Relaxed structures: Sn5Ge7

In Sn5Ge7, every Sn atom was replaced by Si or Pb. Each began in the structure of Sn5Ge7, and the atoms and the lattice relaxed within its symmetry.

Si5Ge7 (Cm), relaxed in PBEsol (VASP):
{"group": "Cm", "cell": {"a": 14.612, "b": 3.919, "c": 9.379, "beta": 105.99}, "sites": [["Ge", "2a", 0.0337, 0.5, 0.1258], ["Ge", "2a", 0.1326, 0, 0.2001], ["Ge", "2a", 0.1989, 0, 0.4696], ["Ge", "2a", 0.2567, 0, 0.0702], ["Ge", "2a", 0.2993, 0.5, 0.5403], ["Ge", "2a", 0.4105, 0, 0.2562], ["Ge", "2a", 0.4252, 0.5, 0.414], ["Si", "2a", 0.0762, 0, 0.5967], ["Si", "2a", 0.09, 0.5, 0.744], ["Si", "2a", 0.2429, 0.5, 0.9178], ["Si", "2a", 0.3695, 0.5, 0.8022], ["Si", "2a", 0.4645, 0, 0.8632]]}

Pb5Ge7 (Cm), held on the lattice of Sn5Ge7, relaxed in PBEsol (VASP):
{"group": "Cm", "cell": {"a": 15.78, "b": 4.243, "c": 10.249, "beta": 105.66}, "sites": [["Ge", "2a", 0.0719, 0.5, 0.2793], ["Ge", "2a", 0.1017, 0, 0.1401], ["Ge", "2a", 0.2022, 0, 0.3917], ["Ge", "2a", 0.2522, 0, 0.0884], ["Ge", "2a", 0.2862, 0.5, 0.4714], ["Ge", "2a", 0.4015, 0, 0.2583], ["Ge", "2a", 0.4217, 0.5, 0.3926], ["Pb", "2a", 0.0638, 0.5, 0.772], ["Pb", "2a", 0.0909, 0, 0.5645], ["Pb", "2a", 0.2627, 0.5, 0.9178], ["Pb", "2a", 0.3982, 0.5, 0.7313], ["Pb", "2a", 0.4471, 0, 0.9926]]}
